Crystal record: V5Zn2Al (I4/mmm)

V5Zn2Al was built from Ti5Zn2Al (I4/mmm) by replacing Ti by V.

The geometry is from r2SCAN (our DFT code, 500 eV cutoff) under symmetry constraints. Single-point runs followed with RPA@r2SCAN (VASP). Values from the hybrid HSE06 (our DFT code) and PBEsol (our DFT code) follow a separate relaxation.

Computing times, on virtual CPUs of a shared AMD EPYC server
Method | k-points | One run
r2SCAN (our DFT code) | 9×9×9 | 63 s on 1 CPU
PBEsol (our DFT code) | 9×9×9 | 29 s on 1 CPU
r2SCAN+SOC (our DFT code) | 9×9×9 | 97 s on 4 CPUs
HSE06 (our DFT code) | 7×7×7 | 44 s on 6 CPUs
RPA@r2SCAN (VASP) | n/a | not given
One run is the wall time to compute the 8-atom cell from scratch, at fixed geometry with those k-points, plus any analysis of its bands, orbitals and charges, which differs between methods. The RPA's time for a cell covers about twenty starts of its program, on the primitive cell and several k-meshes, which count as one run.

The RPA's numerical error is about 5 meV per atom in a crystal with a clear gap and 15 in one without, or at times three times that, so it doesn't resolve smaller differences. HSE06 tends to make a metal's bands too wide and its moments too large, so a GGA is often nearer to measurement. The density of states is a broadened average over interpolated bands, and can be 20% or more from the value at the Fermi level itself.

The crystal is tetragonal (I4/mmm). Its primitive cell in fractional coordinates:
a, b, c = 3.598, 3.598, 8.725 Å; α, β, γ = 101.9°, 78.1°, 90°
Al 0.5 0.5 0
V 0 0 0
V 0.6248 0.8752 0.7505
V 0.3752 0.1248 0.2495
V 0.1248 0.3752 0.7505
V 0.8752 0.6248 0.2495
Zn 0.2487 0.7513 0.5025
Zn 0.7513 0.2487 0.4975

Formation energy (eV/atom): r2SCAN gives −0.109, HSE06 gives −0.129, PBEsol gives −0.065, RPA@r2SCAN gives −0.079
Volume per atom (Å³): r2SCAN gives 13.50, HSE06 gives 13.47, PBEsol gives 13.24
Density of states at E_F (states/eV per atom): r2SCAN gives 0.80, HSE06 gives 0.43, PBEsol gives 0.92
Highest phonon at Γ (cm⁻¹): HSE06 gives 438, PBEsol gives 430

It has no band gap in r2SCAN, and the states at the Fermi level are mainly V d. It has none in HSE06 either.

At 0 K, r2SCAN finds it unstable against strain.